Crystal record: TmCo6Ge6 (P6/mmm)

The starting structure is Materials Project mp-1104464.

Method
VASP relaxed the atoms and the lattice in PBE, with PBE PAW potentials (Co, Ge_d, Tm_3), a 520 eV cutoff, Gaussian smearing of 0.1 eV and 6×6×4 k-points along the computed cell's own vectors. The spins are collinear and spin–orbit coupling is left out, so no moment has an orbital part. An atom's moment is the part within a sphere round it, so the atoms' moments needn't add up to the cell's.

Computing times, on virtual CPUs of a shared Intel Xeon server
Method | k-points | Work | Runs | Total CPU time
PBE (VASP) | 6×6×4 | 1 cell of 13 atoms, relaxed | 5 | 3.6 h
A total includes any relaxation, mostly from another method's geometry, and further runs for band edges, spin states, other properties or references, whose cells and meshes can differ.

The 4f electrons of Tm are frozen in the core, as in Tm³⁺, so no computed moment includes theirs. By Hund's rules the free ion has 7 μB, from spin and orbit together, and a crystal's field can lower that. The PBE formation energy is against the pure elements, each relaxed by the same method, and has no fitted corrections. In a test on known compounds, such values lay typically 0.05 eV per atom from measured enthalpies, and over 0.18 in one case of ten. It doesn't show whether the crystal is stable against other compounds.

Structure
The crystal is hexagonal, P6/mmm (No. 191), with a = 5.087 Å, c = 7.830 Å. These and the sites are of the conventional cell, and the computed one has 13 atoms.

Element | Site | Position | Spin moment in PBE, without the 4f electrons of Tm (μB)
Co | 6i | 0, 1/2, 0.2507 | 0.00
Ge | 2c | 1/3, 2/3, 0 | 0.00
Ge | 2d | 1/3, 2/3, 1/2 | 0.00
Ge | 2e | 0, 0, 0.3439 | 0.00
Tm | 1a | 0, 0, 0 | 0.00

Results
Net spin moment of the 13-atom cell, without the 4f electrons of Tm: PBE gives 0.00 μB
Formation energy: PBE gives −0.346 eV/atom
Volume: PBE gives 13.50 Å³ per atom

In PBE the state given has no atom with a moment of 0.1 μB or more, and no gap or one of under 0.1 eV. Its spins started with sizes of 2.5 μB on Co. The crystal was first relaxed from a start with parallel spins, and two other patterns of signs were then tried at that geometry. Both ended with much the same moments as the first. An order that wasn't tried may lie lower. The relaxation kept the symmetry of the atoms and their starting spins. Any distortions of under 0.02 Å were then averaged out.